Relaxed structures: CoNi

Films of CoNi with (10-10) faces were cut to different thicknesses. Each has the bulk's composition, and bare surfaces. Indices refer to the conventional cell of the ordered crystal (R-3m). On the cubic axes of the simpler crystal in which Co and Ni aren't told apart, (10-10) is of the type {211}. The in-plane lattice was held at the bulk's, and all atoms relaxed.

CoNi (R-3m), spin-polarized, relaxed in optB88-vdW (SIESTA):
{"group": "R-3m", "cell": {"a": 2.475, "c": 12.216}, "sites": [["Co", "3a", 0, 0, 0], ["Ni", "3b", 0, 0, 0.5]]}

The (10-10) surface of CoNi (R-3m), 3.5 Å film, spin-polarized, relaxed in PBEsol (VASP):
10
Lattice="12.0526 0 0 0 2.4391 0 0 0 15.8183" pbc="T T F"
Ni 2.006 1.22 6.614
Co 8.034 1.22 6.595
Ni 10.045 0 7.167
Co 3.978 0 7.271
Co 0 1.22 7.909
Ni 6.026 1.22 7.909
Co 8.075 0 8.547
Ni 2.007 0 8.651
Co 4.018 1.22 9.223
Ni 10.046 1.22 9.204

The (10-10) surface of CoNi (R-3m), 3.5 Å film, spin-polarized, relaxed in optB88-vdW (SIESTA):
10
Lattice="12.2193 0 0 0 2.4747 0 0 0 15.8183" pbc="T T F"
Ni 2.031 1.237 6.603
Co 8.136 1.237 6.595
Ni 10.185 0 7.15
Co 4.027 0 7.254
Co 0 1.237 7.909
Ni 6.11 1.237 7.909
Co 8.193 0 8.564
Ni 2.034 0 8.668
Co 4.083 1.237 9.223
Ni 10.189 1.237 9.215

The (10-10) surface of CoNi (R-3m), 4.2 Å film, spin-polarized, relaxed in PBEsol (VASP):
12
Lattice="12.0526 0 0 0 2.4391 0 0 0 16.5229" pbc="T T F"
Ni 2.021 1.22 6.673
Co 8.088 1.22 6.658
Ni 10.054 0 7.22
Co 3.98 0 7.273
Ni 6.023 1.22 7.763
Co 0.002 1.22 7.873
Co 8.033 0 8.65
Ni 2.012 0 8.759
Co 4.056 1.22 9.249
Ni 10.033 1.22 9.303
Ni 6.014 0 9.849
Co 12 0 9.865

The (10-10) surface of CoNi (R-3m), 4.2 Å film, spin-polarized, relaxed in optB88-vdW (SIESTA):
12
Lattice="12.2193 0 0 0 2.4747 0 0 0 16.5229" pbc="T T F"
Ni 2.052 1.237 6.688
Co 8.214 1.237 6.654
Ni 10.209 0 7.199
Co 4.037 0 7.266
Ni 6.106 1.237 7.702
Co 0.01 1.237 7.858
Co 8.136 0 8.665
Ni 2.04 0 8.82
Co 4.109 1.237 9.257
Ni 10.156 1.237 9.324
Ni 6.095 0 9.835
Co 12.152 0 9.868

The (10-10) surface of CoNi (R-3m), 4.9 Å film, spin-polarized, relaxed in PBEsol (VASP):
14
Lattice="12.0526 0 0 0 2.4391 0 0 0 17.2274" pbc="T T F"
Ni 2.084 1.22 6.581
Co 8.103 1.22 6.606
Co 4.025 0 7.35
Ni 10.056 0 7.29
Co 0.01 1.22 7.834
Ni 6.038 1.22 7.789
Ni 2.009 0 8.614
Co 8.035 0 8.614
Co 4.007 1.22 9.393
Ni 10.032 1.22 9.438
Ni 6.015 0 9.938
Co 12.045 0 9.877
Ni 1.933 1.22 10.646
Co 7.967 1.22 10.621

The (10-10) surface of CoNi (R-3m), 4.9 Å film, spin-polarized, relaxed in optB88-vdW (SIESTA):
14
Lattice="12.2193 0 0 0 2.4747 0 0 0 17.2274" pbc="T T F"
Ni 2.139 1.237 6.561
Co 8.238 1.237 6.592
Ni 10.21 0 7.289
Co 4.096 0 7.36
Ni 6.131 1.237 7.738
Co 0.022 1.237 7.796
Ni 2.037 0 8.614
Co 8.146 0 8.614
Co 4.051 1.237 9.432
Ni 10.161 1.237 9.49
Ni 6.083 0 9.939
Co 12.197 0 9.867
Co 8.055 1.237 10.635
Ni 1.934 1.237 10.666

The (10-10) surface of CoNi (R-3m), 5.6 Å film, spin-polarized, relaxed in PBEsol (VASP):
16
Lattice="12.0526 0 0 0 2.4391 0 0 0 17.932" pbc="T T F"
Ni 2.046 1.22 6.591
Co 8.079 1.22 6.614
Ni 10.054 0 7.206
Co 3.991 0 7.266
Co 0.003 1.22 7.909
Ni 6.017 1.22 7.869
Ni 1.996 0 8.631
Co 8.009 0 8.606
Co 4.043 1.22 9.326
Ni 10.057 1.22 9.301
Co 12.049 0 10.023
Ni 6.036 0 10.063
Ni 1.999 1.22 10.726
Co 8.061 1.22 10.666
Co 3.973 0 11.318
Ni 10.007 0 11.341

The (10-10) surface of CoNi (R-3m), 5.6 Å film, spin-polarized, relaxed in optB88-vdW (SIESTA):
16
Lattice="12.2193 0 0 0 2.4747 0 0 0 17.932" pbc="T T F"
Ni 2.08 1.237 6.57
Co 8.19 1.237 6.599
Co 4.046 0 7.248
Ni 10.194 0 7.168
Ni 6.099 1.237 7.846
Co 0.001 1.237 7.885
Ni 2.014 0 8.634
Co 8.114 0 8.606
Co 4.105 1.237 9.326
Ni 10.205 1.237 9.298
Co -0.001 0 10.047
Ni 6.121 0 10.086
Co 8.174 1.237 10.684
Ni 2.025 1.237 10.764
Co 4.03 0 11.333
Ni 10.139 0 11.362
